Relaxed structures: La2Au4GaGe3

In La2Au4GaGe3, one Ga atom in 4 was replaced by Si, Cu or Tl. All runs used one cell of 40 atoms, in which the atoms and the lattice relaxed.

La2Au4GaGe3 (P-4m2), relaxed in r2SCAN:
{"group": "P-4m2", "cell": {"a": 4.44, "c": 10.617}, "sites": [["Au", "1a", 0, 0, 0], ["Au", "1b", 0.5, 0.5, 0], ["Au", "2g", 0, 0.5, 0.6284], ["Ga", "1c", 0.5, 0.5, 0.5], ["Ge", "1d", 0, 0, 0.5], ["Ge", "2g", 0, 0.5, 0.8656], ["La", "2g", 0, 0.5, 0.2455]]}

La2Au4GaGe3 (P-4m2), relaxed in PBEsol:
{"group": "P-4m2", "cell": {"a": 4.396, "c": 10.55}, "sites": [["Au", "1a", 0, 0, 0], ["Au", "1b", 0.5, 0.5, 0], ["Au", "2g", 0, 0.5, 0.6293], ["Ga", "1c", 0.5, 0.5, 0.5], ["Ge", "1d", 0, 0, 0.5], ["Ge", "2g", 0, 0.5, 0.8657], ["La", "2g", 0, 0.5, 0.2457]]}

La2Au4GaGe3 (P-4m2), relaxed in HSE06:
{"group": "P-4m2", "cell": {"a": 4.407, "c": 10.739}, "sites": [["Au", "1a", 0, 0, 0], ["Au", "1b", 0.5, 0.5, 0], ["Au", "2g", 0, 0.5, 0.6307], ["Ga", "1c", 0.5, 0.5, 0.5], ["Ge", "1d", 0, 0, 0.5], ["Ge", "2g", 0, 0.5, 0.865], ["La", "2g", 0, 0.5, 0.2445]]}

La2Au4GaGe3 (P-4m2), relaxed in HSEsol:
{"group": "P-4m2", "cell": {"a": 4.366, "c": 10.619}, "sites": [["Au", "1a", 0, 0, 0], ["Au", "1b", 0.5, 0.5, 0], ["Au", "2g", 0, 0.5, 0.6303], ["Ga", "1c", 0.5, 0.5, 0.5], ["Ge", "1d", 0, 0, 0.5], ["Ge", "2g", 0, 0.5, 0.8651], ["La", "2g", 0, 0.5, 0.2456]]}

Si substituting for Ga in La2Au4GaGe3 (P-4m2), 1 in 4, relaxed in r2SCAN:
{"group": "I-4m2", "cell": {"a": 8.916, "c": 21.025}, "sites": [["Au", "2a", 0, 0, 0], ["Au", "2b", 0, 0, 0.5], ["Au", "4f", 0, 0.5, 0.001], ["Au", "8g", 0.2484, 0.2484, 0], ["Au", "8i", 0, 0.25, 0.685], ["Au", "8i", 0, 0.2562, 0.1889], ["Ga", "2d", 0, 0.5, 0.75], ["Ga", "4e", 0, 0, 0.2502], ["Ge", "8h", 0.2465, 0.2535, 0.75], ["Ge", "8i", 0, 0.2495, 0.0683], ["Ge", "8i", 0, 0.2506, 0.5659], ["La", "8i", 0, 0.2489, 0.8764], ["La", "8i", 0, 0.2502, 0.3762], ["Si", "2c", 0, 0.5, 0.25]]}

Si substituting for Ga in La2Au4GaGe3 (P-4m2), 1 in 4, relaxed in PBEsol:
{"group": "I-4m2", "cell": {"a": 8.827, "c": 20.902}, "sites": [["Au", "2a", 0, 0, 0], ["Au", "2b", 0, 0, 0.5], ["Au", "4f", 0, 0.5, 0.0011], ["Au", "8g", 0.2484, 0.2484, 0], ["Au", "8i", 0, 0.2499, 0.6847], ["Au", "8i", 0, 0.2562, 0.1883], ["Ga", "2d", 0, 0.5, 0.75], ["Ga", "4e", 0, 0, 0.25], ["Ge", "8h", 0.2467, 0.2533, 0.75], ["Ge", "8i", 0, 0.2494, 0.0683], ["Ge", "8i", 0, 0.2506, 0.5659], ["La", "8i", 0, 0.249, 0.8762], ["La", "8i", 0, 0.2501, 0.3761], ["Si", "2c", 0, 0.5, 0.25]]}

Si substituting for Ga in La2Au4GaGe3 (P-4m2), 1 in 4, relaxed in HSE06:
{"group": "I-4m2", "cell": {"a": 8.845, "c": 21.286}, "sites": [["Au", "2a", 0, 0, 0], ["Au", "2b", 0, 0, 0.5], ["Au", "4f", 0, 0.5, 0.001], ["Au", "8g", 0.2485, 0.2485, 0], ["Au", "8i", 0, 0.2503, 0.6838], ["Au", "8i", 0, 0.2563, 0.1878], ["Ga", "2d", 0, 0.5, 0.75], ["Ga", "4e", 0, 0, 0.2505], ["Ge", "8h", 0.2465, 0.2535, 0.75], ["Ge", "8i", 0, 0.2496, 0.0686], ["Ge", "8i", 0, 0.2506, 0.5662], ["La", "8i", 0, 0.2489, 0.8768], ["La", "8i", 0, 0.2503, 0.3766], ["Si", "2c", 0, 0.5, 0.25]]}

Si substituting for Ga in La2Au4GaGe3 (P-4m2), 1 in 4, relaxed in HSEsol:
{"group": "I-4m2", "cell": {"a": 8.752, "c": 21.088}, "sites": [["Au", "2a", 0, 0, 0], ["Au", "2b", 0, 0, 0.5], ["Au", "4f", 0, 0.5, 0.001], ["Au", "8g", 0.2484, 0.2484, 0], ["Au", "8i", 0, 0.2506, 0.684], ["Au", "8i", 0, 0.2555, 0.1879], ["Ga", "2d", 0, 0.5, 0.75], ["Ga", "4e", 0, 0, 0.2507], ["Ge", "8h", 0.2466, 0.2534, 0.75], ["Ge", "8i", 0, 0.2496, 0.0687], ["Ge", "8i", 0, 0.2506, 0.5662], ["La", "8i", 0, 0.2491, 0.8765], ["La", "8i", 0, 0.2501, 0.3765], ["Si", "2c", 0, 0.5, 0.25]]}

Cu substituting for Ga in La2Au4GaGe3 (P-4m2), 1 in 4, relaxed in r2SCAN:
{"group": "I-4m2", "cell": {"a": 8.856, "c": 21.246}, "sites": [["Au", "2a", 0, 0, 0], ["Au", "2b", 0, 0, 0.5], ["Au", "4f", 0, 0.5, 0.5017], ["Au", "8g", 0.2485, 0.2485, 0.5], ["Au", "8i", 0, 0.2489, 0.6877], ["Au", "8i", 0, 0.249, 0.1842], ["Cu", "2c", 0, 0.5, 0.25], ["Ga", "2d", 0, 0.5, 0.75], ["Ga", "4e", 0, 0, 0.2491], ["Ge", "8h", 0.2435, 0.2565, 0.25], ["Ge", "8i", 0, 0.249, 0.5688], ["Ge", "8i", 0, 0.2511, 0.0665], ["La", "8i", 0, 0.2508, 0.3768], ["La", "8i", 0, 0.2508, 0.877]]}

Cu substituting for Ga in La2Au4GaGe3 (P-4m2), 1 in 4, relaxed in PBEsol:
{"group": "I-4m2", "cell": {"a": 8.767, "c": 21.115}, "sites": [["Au", "2a", 0, 0, 0], ["Au", "2b", 0, 0, 0.5], ["Au", "4f", 0, 0.5, 0.5017], ["Au", "8g", 0.2484, 0.2484, 0.5], ["Au", "8i", 0, 0.2489, 0.6872], ["Au", "8i", 0, 0.2495, 0.1838], ["Cu", "2c", 0, 0.5, 0.25], ["Ga", "2d", 0, 0.5, 0.75], ["Ga", "4e", 0, 0, 0.2489], ["Ge", "8h", 0.2437, 0.2563, 0.25], ["Ge", "8i", 0, 0.2488, 0.5688], ["Ge", "8i", 0, 0.251, 0.0664], ["La", "8i", 0, 0.2508, 0.8769], ["La", "8i", 0, 0.2512, 0.3766]]}

Cu substituting for Ga in La2Au4GaGe3 (P-4m2), 1 in 4, relaxed in HSE06:
{"group": "I-4m2", "cell": {"a": 8.797, "c": 21.477}, "sites": [["Au", "2a", 0, 0, 0], ["Au", "2b", 0, 0, 0.5], ["Au", "4f", 0, 0.5, 0.5016], ["Au", "8g", 0.2485, 0.2485, 0.5], ["Au", "8i", 0, 0.247, 0.1828], ["Au", "8i", 0, 0.249, 0.6869], ["Cu", "2c", 0, 0.5, 0.25], ["Ga", "2d", 0, 0.5, 0.75], ["Ga", "4e", 0, 0, 0.2493], ["Ge", "8h", 0.2427, 0.2573, 0.25], ["Ge", "8i", 0, 0.249, 0.5691], ["Ge", "8i", 0, 0.2515, 0.0667], ["La", "8i", 0, 0.2503, 0.3776], ["La", "8i", 0, 0.2511, 0.8775]]}

Cu substituting for Ga in La2Au4GaGe3 (P-4m2), 1 in 4, relaxed in HSEsol:
{"group": "I-4m2", "cell": {"a": 8.715, "c": 21.225}, "sites": [["Au", "2a", 0, 0, 0], ["Au", "2b", 0, 0, 0.5], ["Au", "4f", 0, 0.5, 0.5017], ["Au", "8g", 0.2485, 0.2485, 0.5], ["Au", "8i", 0, 0.2475, 0.1832], ["Au", "8i", 0, 0.249, 0.6873], ["Cu", "2c", 0, 0.5, 0.25], ["Ga", "2d", 0, 0.5, 0.75], ["Ga", "4e", 0, 0, 0.2491], ["Ge", "8h", 0.2429, 0.2571, 0.25], ["Ge", "8i", 0, 0.249, 0.5691], ["Ge", "8i", 0, 0.2515, 0.0667], ["La", "8i", 0, 0.2505, 0.3771], ["La", "8i", 0, 0.2509, 0.8771]]}

Tl substituting for Ga in La2Au4GaGe3 (P-4m2), 1 in 4, relaxed in r2SCAN:
{"group": "I-4m2", "cell": {"a": 8.9, "c": 21.435}, "sites": [["Au", "2a", 0, 0, 0], ["Au", "2b", 0, 0, 0.5], ["Au", "4f", 0, 0.5, 0.5001], ["Au", "8g", 0.2495, 0.2495, 0.5], ["Au", "8i", 0, 0.2316, 0.1822], ["Au", "8i", 0, 0.2529, 0.6846], ["Ga", "2d", 0, 0.5, 0.75], ["Ga", "4e", 0, 0, 0.2541], ["Ge", "8h", 0.2483, 0.2517, 0.75], ["Ge", "8i", 0, 0.2497, 0.5669], ["Ge", "8i", 0, 0.2504, 0.0658], ["La", "8i", 0, 0.2485, 0.3795], ["La", "8i", 0, 0.2514, 0.8792], ["Tl", "2c", 0, 0.5, 0.25]]}

Tl substituting for Ga in La2Au4GaGe3 (P-4m2), 1 in 4, relaxed in PBEsol:
{"group": "I-4m2", "cell": {"a": 8.811, "c": 21.299}, "sites": [["Au", "2a", 0, 0, 0], ["Au", "2b", 0, 0, 0.5], ["Au", "4f", 0, 0.5, 0.5002], ["Au", "8g", 0.2495, 0.2495, 0.5], ["Au", "8i", 0, 0.2322, 0.182], ["Au", "8i", 0, 0.2529, 0.6842], ["Ga", "2d", 0, 0.5, 0.75], ["Ga", "4e", 0, 0, 0.2543], ["Ge", "8h", 0.2487, 0.2513, 0.75], ["Ge", "8i", 0, 0.2497, 0.5669], ["Ge", "8i", 0, 0.2503, 0.0658], ["La", "8i", 0, 0.2488, 0.3793], ["La", "8i", 0, 0.2514, 0.8789], ["Tl", "2c", 0, 0.5, 0.25]]}

Tl substituting for Ga in La2Au4GaGe3 (P-4m2), 1 in 4, relaxed in HSE06:
{"group": "I-4m2", "cell": {"a": 8.835, "c": 21.68}, "sites": [["Au", "2a", 0, 0, 0], ["Au", "2b", 0, 0, 0.5], ["Au", "4f", 0, 0.5, 0.0001], ["Au", "8g", 0.2496, 0.2496, 0.5], ["Au", "8i", 0, 0.233, 0.1813], ["Au", "8i", 0, 0.2525, 0.6834], ["Ga", "2d", 0, 0.5, 0.75], ["Ga", "4e", 0, 0, 0.2536], ["Ge", "8h", 0.2479, 0.2521, 0.75], ["Ge", "8i", 0, 0.2498, 0.567], ["Ge", "8i", 0, 0.2501, 0.0662], ["La", "8i", 0, 0.2489, 0.38], ["La", "8i", 0, 0.2514, 0.8799], ["Tl", "2c", 0, 0.5, 0.25]]}

Tl substituting for Ga in La2Au4GaGe3 (P-4m2), 1 in 4, relaxed in HSEsol:
{"group": "I-4m2", "cell": {"a": 8.749, "c": 21.437}, "sites": [["Au", "2a", 0, 0, 0], ["Au", "2b", 0, 0, 0.5], ["Au", "4f", 0, 0.5, 0.0001], ["Au", "8g", 0.2495, 0.2495, 0.5], ["Au", "8i", 0, 0.2335, 0.1817], ["Au", "8i", 0, 0.2524, 0.6836], ["Ga", "2d", 0, 0.5, 0.75], ["Ga", "4e", 0, 0, 0.2536], ["Ge", "8h", 0.248, 0.252, 0.75], ["Ge", "8i", 0, 0.2498, 0.567], ["Ge", "8i", 0, 0.25, 0.0663], ["La", "8i", 0, 0.2492, 0.3793], ["La", "8i", 0, 0.2514, 0.8793], ["Tl", "2c", 0, 0.5, 0.25]]}
